Pt2SiGe2 (Cm)

Pt2SiGe2 was built from Sn2SiGe2 (Cm; itself made from Ge by substitution) by replacing Sn by Pt.

How was it computed?
The DFT code relaxed the cell in PBEsol, with the DFT code's soft PAW datasets, plane waves to 420 eV, Gaussian smearing of 0.1 eV. A copy was also relaxed with the hybrid HSE06 and the machine-learned potential PET-OMat-S.

Computing times, on virtual CPUs of a shared AMD EPYC server
Method | k-points | One run
PBEsol | 7×5×7 | 98 s on 1 CPU
r2SCAN | 7×5×7 | 2 min on 1 CPU
HSE06 | 7×5×7 | 87 s on 8 CPUs
PET-OMat-S | n/a | under 1 s on 1 CPU
One run is the wall time to compute the 10-atom cell from scratch, at fixed geometry with those k-points, plus any analysis of its bands, orbitals and charges, which differs between methods.

An atom moved by 2.1 Å as the cell relaxed, so its bonds may not be those that it was built with. The cell's proportions changed by 38% as it relaxed. PBEsol: This metal's shear constants change too much with the k-mesh or smearing to give. HSE06 tends to make a metal's bands too wide and its moments too large, so a GGA is often nearer to measurement. The density of states is a broadened average over interpolated bands, and can be 20% or more from the value at the Fermi level itself.

Where are the atoms?
data_Pt2SiGe2
_symmetry_space_group_name_H-M 'Cm'
_symmetry_Int_Tables_number 8
_cell_length_a 17.737
_cell_length_b 3.815
_cell_length_c 5.351
_cell_angle_alpha 90
_cell_angle_beta 91.02
_cell_angle_gamma 90
loop_
_atom_site_label
_atom_site_fract_x
_atom_site_fract_y
_atom_site_fract_z
Si1 0.9571 0 0.7996
Si2 0.2869 0 0.4488
Ge1 0.2155 0 0.9245
Ge2 0.0903 0 0.6925
Ge3 0.6147 0 0.4138
Ge4 0.4868 0 0.2119
Pt1 0.8 0 0.7477
Pt2 0.412 0 0.5917
Pt3 0.8966 0 0.1811
Pt4 0.7401 0 0.2385

What does the calculation predict?
Property | Method and value
Formation energy (eV/atom) | PBEsol gives −0.271, HSE06 gives −0.315, PET-OMat-S gives −0.267
Volume per atom (Å³) | PBEsol gives 18.10, HSE06 gives 18.28, PET-OMat-S gives 18.97
Bulk modulus (GPa) | PBEsol gives 103, PET-OMat-S gives 89
Density of states at E_F (states/eV per atom) | PBEsol gives 0.33, HSE06 gives 0.26

It has no band gap in PBEsol. It has none in HSE06 either.

What is known of its stability?
At 0 K, PBEsol finds no imaginary vibration at the zone centre.